Relaxed structures: SbNbSe4

In a sheet of SbNbSe4, every Nb atom was replaced by V or Ta. Each began in the structure of SbNbSe4, and the atoms and the in-plane lattice relaxed within its symmetry.

A sheet of SbTaSe4, relaxed in PBE (GPAW):
6
Lattice="6.8449 0 0 0 3.7418 0 0 0 16.1692" pbc="T T F"
Se 2.048 0 6.517
Se 5.777 1.871 6.565
Ta 0 0 8.085
Sb 3.422 1.871 8.085
Se 1.068 1.871 9.605
Se 4.797 0 9.652

A sheet of SbVSe4, held on the lattice of SbNbSe4, spin-polarized, relaxed in PBE (GPAW) (doubtful):
6
Lattice="6.8184 0 0 0 3.7296 0 0 0 16.1524" pbc="T T F"
Se 2.015 0 6.567
Se 5.782 1.865 6.636
V 0 0 8.076
Sb 3.409 1.865 8.076
Se 1.036 1.865 9.517
Se 4.804 0 9.585
